Relaxed structures: Ba2ZrTiO6

One point defect at a time was put into Ba2ZrTiO6: O vacancy (next to 1 Ti); Zr-on-Ba antisite; Ba interstitial. The perfect cell has 30 atoms. Its lattice was held, and the atoms relaxed.

A neutral O vacancy (next to 1 Ti) in Ba2ZrTiO6 (Amm2), 30-atom cell, spin-polarized, relaxed in PBEsol (VASP):
29
Lattice="-5.8862 0 -0.0121 0.0166 0 -8.0867 2.9431 -8.7757 0.006" pbc="T T T"
Ba 2.927 -8.752 -8.007
O -2.982 -5.874 -7.991
Ba 0.015 -5.82 -8.02
Ba -2.913 -2.917 -8.019
O -0.079 -2.911 -7.965
O -2.954 -0.076 -7.968
O -4.536 -1.515 -6.051
Ti -0.105 -8.551 -6.042
O 1.368 -7.417 -6.039
O -1.526 -7.302 -6.045
Ti -2.856 -5.761 -6.048
O -1.503 -4.423 -6.045
O 1.471 -4.418 -6.039
Ti 0.209 -3.008 -6.041
Ba 2.919 -8.752 -4.064
O -2.99 -5.874 -4.104
Ba 0.007 -5.82 -4.063
Ba -2.921 -2.917 -4.076
O -0.087 -2.911 -4.119
O -2.962 -0.076 -4.127
O -1.501 -7.332 -2.001
O 1.434 -7.319 -1.995
Zr -2.965 -5.851 -2.004
O -1.499 -4.392 -2.001
O 1.436 -4.385 -1.995
Zr -0.023 -2.913 -1.998
O -4.445 -1.47 -2.007
O -1.504 -1.469 -2.001
Zr -2.968 -0.008 -2.004

A neutral Zr-on-Ba antisite in Ba2ZrTiO6 (Amm2), 30-atom cell, spin-polarized, relaxed in PBEsol (VASP):
30
Lattice="-5.8862 0 -0.0121 0.0166 0 -8.0867 2.9431 -8.7757 0.006" pbc="T T T"
O -2.863 -5.865 -8.014
Ba -0.015 -5.856 -8.015
Ba -2.959 -2.92 -8.022
O 0.08 -2.91 -8.008
O -3.504 0 -8.006
Zr -5.571 0 -7.105
O 1.635 -7.471 -6.333
O -1.308 -1.305 -6.339
Ti -2.969 -5.758 -6.057
O -1.509 -4.371 -6.077
O 1.434 -4.405 -6.071
Ti -0.026 -3.018 -6.051
O -1.555 -7.4 -6.007
O -4.498 -1.376 -6.013
Ti -2.808 0 -6.044
O -3.068 -5.88 -4.153
O -2.82 0 -4.173
Ba -0.055 -5.84 -4.068
Ba -2.998 -2.936 -4.074
O -0.125 -2.896 -4.147
Ba -0.059 0 -3.868
O -1.482 -7.275 -2.215
O -4.425 -1.501 -2.221
O 1.375 -7.305 -1.95
Zr -2.992 -5.883 -1.981
O -1.514 -4.387 -2.038
O 1.429 -4.389 -2.032
Zr -0.049 -2.893 -1.975
O -1.568 -1.471 -1.956
Zr -3.028 0 -1.945

A neutral Ba interstitial in Ba2ZrTiO6 (Amm2), 30-atom cell, relaxed in PBEsol (VASP):
{"group": "Amm2", "cell": {"a": 8.087, "b": 17.551, "c": 5.886}, "sites": [["Ba", "2a", 0, 0, 0.1485], ["Ba", "4c", 0.3163, 0, 0.9304], ["Ba", "8f", 0.2704, 0.1677, 0.5024], ["O", "4c", 0.2475, 0, 0.484], ["O", "4d", 0, 0.0787, 0.809], ["O", "4d", 0, 0.1165, 0.3343], ["O", "4d", 0, 0.2305, 0.7153], ["O", "4e", 0.5, 0.0807, 0.2249], ["O", "4e", 0.5, 0.0865, 0.713], ["O", "4e", 0.5, 0.2472, 0.2556], ["O", "8f", 0.2585, 0.1673, 0.0033], ["Ti", "2b", 0.5, 0, 0.4444], ["Ti", "4e", 0.5, 0.1725, 0.0016], ["Zr", "2a", 0, 0, 0.5813], ["Zr", "4d", 0, 0.177, 0.0237]]}
